Relaxed structures: Al2Se5

Biaxial strain was applied to Al2Se5 in the (001) plane. Positive strain is tensile. The atoms and the rest of the lattice relaxed, so that the only stress is the imposed one.

Al2Se5 (I4/m), relaxed in PBEsol+D3(BJ)-ATM (our DFT code):
{"group": "I4/m", "cell": {"a": 7.015, "c": 6.317}, "sites": [["Al", "4d", 0, 0.5, 0.25], ["Se", "2a", 0, 0, 0], ["Se", "8h", 0.1764, 0.6908, 0.5]]}

Al2Se5 (I4/m), relaxed in r2SCAN+D3(BJ)-ATM (our DFT code):
{"group": "I4/m", "cell": {"a": 7.318, "c": 6.383}, "sites": [["Al", "4d", 0, 0.5, 0.25], ["Se", "2a", 0, 0, 0], ["Se", "8h", 0.1712, 0.322, 0]]}

Al2Se5 (I4/m), -1% biaxial strain in the (001) plane, relaxed in r2SCAN (our DFT code):
{"group": "I4/m", "cell": {"a": 7.355, "c": 6.422}, "sites": [["Al", "4d", 0, 0.5, 0.25], ["Se", "2a", 0, 0, 0], ["Se", "8h", 0.1686, 0.3217, 0]]}

Al2Se5 (I4/m), -1% biaxial strain in the (001) plane, relaxed in PBEsol (VASP):
{"group": "I4/m", "cell": {"a": 7.129, "c": 6.401}, "sites": [["Al", "4d", 0, 0.5, 0.25], ["Se", "2a", 0, 0, 0], ["Se", "8h", 0.1775, 0.6837, 0.5]]}

Al2Se5 (I4/m), -1% biaxial strain in the (001) plane, relaxed in PBEsol+D3(BJ)-ATM (our DFT code):
{"group": "I4/m", "cell": {"a": 6.945, "c": 6.335}, "sites": [["Al", "4d", 0, 0.5, 0.25], ["Se", "2a", 0, 0, 0], ["Se", "8h", 0.1753, 0.6943, 0.5]]}

Al2Se5 (I4/m), -1% biaxial strain in the (001) plane, relaxed in r2SCAN+D3(BJ)-ATM (our DFT code):
{"group": "I4/m", "cell": {"a": 7.245, "c": 6.403}, "sites": [["Al", "4d", 0, 0.5, 0.25], ["Se", "2a", 0, 0, 0], ["Se", "8h", 0.1751, 0.3233, 0]]}

Al2Se5 (I4/m), -0.5% biaxial strain in the (001) plane, relaxed in r2SCAN (our DFT code):
{"group": "I4/m", "cell": {"a": 7.392, "c": 6.412}, "sites": [["Al", "4d", 0, 0.5, 0.25], ["Se", "2a", 0, 0, 0], ["Se", "8h", 0.1666, 0.321, 0]]}

Al2Se5 (I4/m), -0.5% biaxial strain in the (001) plane, relaxed in PBEsol (VASP):
{"group": "I4/m", "cell": {"a": 7.165, "c": 6.392}, "sites": [["Al", "4d", 0, 0.5, 0.25], ["Se", "2a", 0, 0, 0], ["Se", "8h", 0.1781, 0.6818, 0.5]]}

Al2Se5 (I4/m), -0.5% biaxial strain in the (001) plane, relaxed in PBEsol+D3(BJ)-ATM (our DFT code):
{"group": "I4/m", "cell": {"a": 6.98, "c": 6.326}, "sites": [["Al", "4d", 0, 0.5, 0.25], ["Se", "2a", 0, 0, 0], ["Se", "8h", 0.1758, 0.6926, 0.5]]}

Al2Se5 (I4/m), -0.5% biaxial strain in the (001) plane, relaxed in r2SCAN+D3(BJ)-ATM (our DFT code):
{"group": "I4/m", "cell": {"a": 7.282, "c": 6.393}, "sites": [["Al", "4d", 0, 0.5, 0.25], ["Se", "2a", 0, 0, 0], ["Se", "8h", 0.1732, 0.3226, 0]]}

Al2Se5 (I4/m), +0.5% biaxial strain in the (001) plane, relaxed in r2SCAN (our DFT code):
{"group": "I4/m", "cell": {"a": 7.466, "c": 6.393}, "sites": [["Al", "4d", 0, 0.5, 0.25], ["Se", "2a", 0, 0, 0], ["Se", "8h", 0.1624, 0.3197, 0]]}

Al2Se5 (I4/m), +0.5% biaxial strain in the (001) plane, relaxed in PBEsol (VASP):
{"group": "I4/m", "cell": {"a": 7.237, "c": 6.374}, "sites": [["Al", "4d", 0, 0.5, 0.25], ["Se", "2a", 0, 0, 0], ["Se", "8h", 0.1777, 0.3206, 0]]}

Al2Se5 (I4/m), +0.5% biaxial strain in the (001) plane, relaxed in PBEsol+D3(BJ)-ATM (our DFT code):
{"group": "I4/m", "cell": {"a": 7.05, "c": 6.309}, "sites": [["Al", "4d", 0, 0.5, 0.25], ["Se", "2a", 0, 0, 0], ["Se", "8h", 0.177, 0.689, 0.5]]}

Al2Se5 (I4/m), +0.5% biaxial strain in the (001) plane, relaxed in r2SCAN+D3(BJ)-ATM (our DFT code):
{"group": "I4/m", "cell": {"a": 7.355, "c": 6.374}, "sites": [["Al", "4d", 0, 0.5, 0.25], ["Se", "2a", 0, 0, 0], ["Se", "8h", 0.1692, 0.3213, 0]]}

Al2Se5 (I4/m), +1% biaxial strain in the (001) plane, relaxed in r2SCAN (our DFT code):
{"group": "I4/m", "cell": {"a": 7.503, "c": 6.384}, "sites": [["Al", "4d", 0, 0.5, 0.25], ["Se", "2a", 0, 0, 0], ["Se", "8h", 0.1603, 0.319, 0]]}

Al2Se5 (I4/m), +1% biaxial strain in the (001) plane, relaxed in PBEsol (VASP):
{"group": "I4/m", "cell": {"a": 7.273, "c": 6.365}, "sites": [["Al", "4d", 0, 0.5, 0.25], ["Se", "2a", 0, 0, 0], ["Se", "8h", 0.1757, 0.3199, 0]]}

Al2Se5 (I4/m), +1% biaxial strain in the (001) plane, relaxed in PBEsol+D3(BJ)-ATM (our DFT code):
{"group": "I4/m", "cell": {"a": 7.085, "c": 6.3}, "sites": [["Al", "4d", 0, 0.5, 0.25], ["Se", "2a", 0, 0, 0], ["Se", "8h", 0.1776, 0.6872, 0.5]]}

Al2Se5 (I4/m), +1% biaxial strain in the (001) plane, relaxed in r2SCAN+D3(BJ)-ATM (our DFT code):
{"group": "I4/m", "cell": {"a": 7.392, "c": 6.364}, "sites": [["Al", "4d", 0, 0.5, 0.25], ["Se", "2a", 0, 0, 0], ["Se", "8h", 0.1672, 0.3207, 0]]}

Al2Se5 (I4/m), +1% biaxial strain in the (001) plane, other dimensions held, relaxed in r2SCAN (our DFT code):
{"group": "I4/m", "cell": {"a": 7.503, "c": 6.402}, "sites": [["Al", "4d", 0, 0.5, 0.25], ["Se", "2a", 0, 0, 0], ["Se", "8h", 0.16, 0.3192, 0]]}

Al2Se5 (I4/m), +1% biaxial strain in the (001) plane, other dimensions held, relaxed in PBEsol (VASP):
{"group": "I4/m", "cell": {"a": 7.273, "c": 6.383}, "sites": [["Al", "4d", 0, 0.5, 0.25], ["Se", "2a", 0, 0, 0], ["Se", "8h", 0.1755, 0.32, 0]]}

Al2Se5 (I4/m), +1% biaxial strain in the (001) plane, other dimensions held, relaxed in PBEsol+D3(BJ)-ATM (our DFT code):
{"group": "I4/m", "cell": {"a": 7.085, "c": 6.317}, "sites": [["Al", "4d", 0, 0.5, 0.25], ["Se", "2a", 0, 0, 0], ["Se", "8h", 0.1774, 0.687, 0.5]]}

Al2Se5 (I4/m), +1% biaxial strain in the (001) plane, other dimensions held, relaxed in r2SCAN+D3(BJ)-ATM (our DFT code):
{"group": "I4/m", "cell": {"a": 7.392, "c": 6.383}, "sites": [["Al", "4d", 0, 0.5, 0.25], ["Se", "2a", 0, 0, 0], ["Se", "8h", 0.167, 0.3208, 0]]}
